HfZrNb2O8 (Cm)

This crystal was derived from HfZrTi2O8 (Cm; itself made from TiO2 by substitution) by replacing Ti by Nb.

How was it computed?
VASP relaxed the cell in PBE, with PBE PAW potentials (O, Zr_sv, Nb_sv, Hf_pv), a 520 eV cutoff, Gaussian smearing of 0.1 eV. A copy was also relaxed with the machine-learned potential MACE-MPA-0.

Computing times, on virtual CPUs of a shared server
Method | k-points | One run
PBE (VASP) | 8×8×4 | 4.5 min on 4 CPUs
r2SCAN (VASP) | 8×8×4 | 4.1 min on 12 CPUs
HSE06 (VASP) | 5×5×2 | 33 min on 16 CPUs
MACE-MPA-0 | n/a | under 1 s on 1 CPU
One run is the wall time to compute the 12-atom cell from scratch, at fixed geometry with those k-points, plus any analysis of its bands, orbitals and charges, which differs between methods.

The density of states is a broadened average over interpolated bands, and can be 20% or more from the value at the Fermi level itself. The orbitals' densities at the program's own Fermi level add up to more than the PBE density of states. Two such values in three are over 10% too low, and some by half. A review of the runs doubts the volume per atom, band gap and density of states from PBEsol (CP2K), as this method may have relaxed the cell to another structure than the given one.

Where are the atoms?
The crystal is monoclinic (Cm). Its primitive cell in extended XYZ format, in Å:
12
Lattice="5.5551 -2.0013 0.033 5.5551 2.0013 0.033 -2.9335 0 7.4678" pbc="T T T"
O 3.63 0 3.593
O 2.016 0 0.804
O -0.258 0 2.063
O 7.663 0 3.014
O 2.129 0 7.305
O 0.529 0 4.511
O -1.728 0 5.778
O 6.149 0 6.736
Nb 1.69 0 2.818
Nb 0.193 0 6.545
Zr 11.104 0 0.07
Hf -1.456 0 3.735

What does the calculation predict?
Property | PBE | MACE-MPA-0
Formation energy (eV/atom) | −2.956 | −3.060
Volume per atom (Å³) | 13.87 | 13.89
Bulk modulus (GPa) | n/a | 139
Density of states within 0.4 eV of E_F (states/eV per atom) | 0.53 | n/a

It has no band gap in PBE, and the states at the Fermi level are mainly Nb d. Local-orbital PBEsol in the program CP2K disagrees on the density of states within 0.4 eV of E_F, giving 0.25 states/eV per atom.

What is known of its stability?
At 0 K, MACE-MPA-0 finds no imaginary vibration in a supercell of 48 atoms.